Crystal record: La2AlO2 (I4/mmm)

La2AlO2 was built from La2InO2 (I4/mmm) by replacing In by Al.

The geometry is from r2SCAN (our DFT code, 500 eV cutoff) under symmetry constraints. Values from the hybrid HSE06 (our DFT code), PBEsol (Quantum ESPRESSO) and the hybrid HSEsol+SOC (our DFT code) follow a separate relaxation.

Computing times, on virtual CPUs of a shared Intel Xeon server
Method | k-points | One run
r2SCAN (our DFT code) | 9×9×9 | 62 s on 1 CPU
PBEsol (Quantum ESPRESSO) | 9×9×9 | not given
r2SCAN (our DFT code, second run) | 9×9×9 | 3.1 min on 1 CPU
HSE06 (our DFT code) | 7×7×7 | 44 s on 4 CPUs
HSEsol+SOC (our DFT code) | 7×7×7 | 2.8 min on 8 CPUs
One run is the wall time to compute the 5-atom cell from scratch, at fixed geometry with those k-points, plus any analysis of its bands, orbitals and charges, which differs between methods.

A machine-learned potential finds that this structure, once disturbed, distorts and gains at least 28 meV per atom. HSE06 tends to make a metal's bands too wide and its moments too large, so a GGA is often nearer to measurement. HSEsol+SOC tends to make a metal's bands too wide and its moments too large, so a GGA is often nearer to measurement. HSEsol is HSE06's screened hybrid on PBEsol in place of PBE. The density of states is a broadened average over interpolated bands, and can be 20% or more from the value at the Fermi level itself.

The crystal is tetragonal, I4/mmm (No. 139), with a = 4.061 Å, c = 14.242 Å. Its sites are O 4d (0, 1/2, 1/4); Al 2a (0, 0, 0); La 4e (0, 0, 0.3355).

At 0 K, HSE06 finds no imaginary vibration at the zone centre, though the machine-learned potential MACE-MPA-0 finds almost no stiffness against one strain.

Property | Method and value
Formation energy (eV/atom) | r2SCAN gives −2.425, HSE06 gives −2.316, PBEsol gives −2.273
Volume per atom (Å³) | r2SCAN gives 23.49, HSE06 gives 23.86, PBEsol gives 22.30, HSEsol+SOC gives 23.15
Bulk modulus (GPa) | HSE06 gives 49
Density of states at E_F (states/eV per atom) | r2SCAN gives 1.02, HSE06 gives 0.69, PBEsol gives 0.99, HSEsol+SOC gives 0.73
Highest phonon at Γ (cm⁻¹) | HSE06 gives 447

It has no band gap in r2SCAN, and the states at the Fermi level are mainly Al p and La d. It has none in HSE06 or HSEsol+SOC either.